Crystal record: Cs2TlGaBr3F3 (R3m)

This crystal was built from Cs2Tl2Cl3F3 (R3m; itself made from CsTlF3 by substitution) by replacing 50% of the Tl by Ga in an ordered pattern, then replacing Cl by Br.

PBE: plane-wave DFT (GPAW), gave the structure
HSE06@PBE: hybrid DFT (GPAW), at the PBE geometry
PET-MAD-S 1.6: machine-learned potential, relaxed for itself

Computing times, on virtual CPUs of a shared server
Method | k-points | One run
PBE (GPAW) | 4×4×4 | 2.9 min on 2 CPUs
HSE06@PBE (GPAW) | 3×3×3 | 3.1 min on 4 CPUs
PET-MAD-S 1.6 | n/a | under 1 s on 1 CPU
One run is the wall time to compute the 10-atom cell from scratch, at fixed geometry with those k-points, plus any analysis of its bands, orbitals and charges, which differs between methods.

A machine-learned potential finds that this structure, once disturbed, distorts and gains at least 223 meV per atom. The HSE06@PBE k-mesh misses a band edge, which was reached by a step of 0.29 eV along the PBE bands. Spin-orbit coupling is left out of the properties listed below, though the crystal holds Tl. The formation energy's elemental references include the Br2 molecule.

Trigonal, R3m (No. 160, hexagonal axes), with a = 7.436 Å, c = 18.336 Å
F 9b (0.1434, 0.2868, 0.0872)
Br 9b (0.0100, 0.5050, 0.2593)
Cs 3a (0, 0, 0.7587), 3a (0, 0, 0.2266)
Ga 3a (0, 0, 0.4600)
Tl 3a (0, 0, 0.0152)

Tl has 3 Br at 2.75 and 3 F at 2.27 Å; Ga has 3 Br at 3.20 and 3 F at 2.55 Å.

Property | Method and value
Band gap (eV) | PBE gives 1.46, HSE06@PBE gives 2.30
Formation energy (eV/atom) | PBE gives −1.655, PET-MAD-S 1.6 gives −1.814
Volume per atom (Å³) | PBE gives 29.27, PET-MAD-S 1.6 gives 28.08
Harmonic-mean electron mass (m_e) | PBE gives 0.425

In PBE the gap is indirect; the valence edge is mainly Ga s, Br p and F p; the conduction edge is mainly Tl s, Br p and F p.

At 0 K, PET-MAD-S 1.6 finds it unstable, with imaginary vibration at the zone centre (down to 66i cm⁻¹).